Relaxed structures: K3NdP2O8

One point defect at a time was put into K3NdP2O8: O vacancy (site 3 of 6); O vacancy (site 6 of 6); K vacancy (9-fold site). The perfect cell has 28 atoms. Its lattice was held, and the atoms relaxed.

A neutral O vacancy (site 3 of 6) in K3NdP2O8 (P21/m), 28-atom cell, spin-polarized, relaxed in PBEsol (VASP):
27
Lattice="0 -5.6402 0 -7.4116 0 -0.0088 0.1564 0 -9.5204" pbc="T T T"
P -1.112 -4.23 -8.853
O -5.144 -1.41 -8.785
K -4.489 -4.23 -8.648
O -1.695 -5.49 -8.061
O -1.695 -2.97 -8.061
Nd -0.002 -1.41 -7.512
K -3.692 -1.41 -6.576
O -6.181 -5.491 -6.303
O -6.181 -2.969 -6.303
O -4.068 -4.23 -5.721
P -5.596 -4.23 -5.598
K -1.421 -4.23 -5.588
O -1.278 -1.41 -5.44
O -6.047 -4.23 -4.107
K -5.891 -1.41 -3.961
P -1.711 -1.41 -3.947
O -3.234 -1.41 -3.793
O -1.111 -2.674 -3.257
O -1.111 -0.146 -3.257
K -3.629 -4.23 -2.935
Nd -7.369 -4.23 -2.022
O -5.534 -2.689 -1.455
O -5.534 -0.131 -1.455
K -2.643 -1.41 -0.849
O -2.014 -4.23 -0.749
P -5.951 -1.41 -0.673
O -0.077 -1.41 -0.459

A neutral O vacancy (site 6 of 6) in K3NdP2O8 (P21/m), 28-atom cell, spin-polarized, relaxed in PBEsol (VASP):
27
Lattice="0 -5.6402 0 -7.4116 0 -0.0088 0.1564 0 -9.5204" pbc="T T T"
O -7.177 -4.23 -9.042
P -1.296 -4.23 -8.805
O -5.11 -1.41 -8.845
K -4.611 -4.23 -8.677
O -1.724 -5.501 -8.02
O -1.724 -2.96 -8.02
Nd 0.105 -1.41 -7.538
K -3.605 -1.41 -6.635
O -6.065 -5.496 -6.318
O -6.065 -2.965 -6.318
P -5.526 -4.23 -5.581
O -3.993 -4.23 -5.612
K -1.333 -4.23 -5.538
O -1.152 -1.41 -5.429
O -6.067 -4.23 -4.122
K -6.062 -1.41 -4.009
P -1.82 -1.41 -3.972
O -1.175 -2.676 -3.22
O -1.175 -0.144 -3.22
K -3.645 -4.23 -2.89
Nd 0.015 -4.23 -2.004
O -5.516 -2.676 -1.531
O -5.516 -0.144 -1.531
K -2.614 -1.41 -0.816
O -2.117 -4.23 -0.693
P -5.933 -1.41 -0.733
O -0.054 -1.41 -0.477
